Relaxed structures: CsOs2O6

One point defect at a time was put into CsOs2O6: Cs vacancy; Os vacancy. The perfect cell has 36 atoms. Its lattice was held, and the atoms relaxed.

A neutral Cs vacancy in CsOs2O6 (I41/amd), 36-atom cell, relaxed in PBE (VASP):
{"group": "P-4m2", "cell": {"a": 7.268, "c": 10.279}, "sites": [["Cs", "1b", 0.5, 0.5, 0], ["Cs", "2g", 0, 0.5, 0.7382], ["O", "2e", 0, 0, 0.1736], ["O", "2f", 0.5, 0.5, 0.3162], ["O", "2g", 0, 0.5, 0.0522], ["O", "2g", 0, 0.5, 0.4433], ["O", "4h", 0.1957, 0.1957, 0], ["O", "4i", 0.31, 0.31, 0.5], ["O", "8l", 0.185, 0.3162, 0.2492], ["Os", "4j", 0, 0.2509, 0.1236], ["Os", "4k", 0.2486, 0.5, 0.3761]]}

A neutral Os vacancy in CsOs2O6 (I41/amd), 36-atom cell, relaxed in PBE (VASP):
35
Lattice="5.1394 0 5.1394 5.1394 0 -5.1394 0 10.2788 0" pbc="T T T"
O 5.215 8.282 -5.007
Os 6.365 1.353 -3.873
Os 3.851 8.997 -3.835
O 5.012 0.075 -3.138
O 5.738 2.452 -2.662
O 4.569 7.678 -2.634
Cs 7.63 7.526 -2.507
O 2.643 9.645 -2.495
O 5.053 5.3 -1.907
Os 3.824 6.385 -1.293
Os 1.27 9.004 -1.261
O 2.604 7.692 -0.732
O 7.864 2.401 -0.561
Cs 5.186 0.173 -0.069
O 8.403 10.182 -0.057
O 3.082 5.109 -0.032
Cs 10.195 5.054 0.008
O 1.803 0.014 0.078
O 7.107 5.368 0.129
O 5.05 7.137 0.05
O 5.149 3.331 0.226
O 2.512 2.61 0.526
O 7.652 7.813 0.676
Os 3.799 3.847 1.244
Os 6.326 6.429 1.285
O 5.094 5.212 2.004
O 2.536 0.589 2.533
O 4.538 2.449 2.505
Cs 7.647 2.666 2.537
O 2.801 4.383 2.6
O 7.638 5.705 2.62
O 5.839 7.714 2.578
O 5.112 10.258 3.284
Os 3.805 1.277 3.776
O 5.215 2.021 5.026
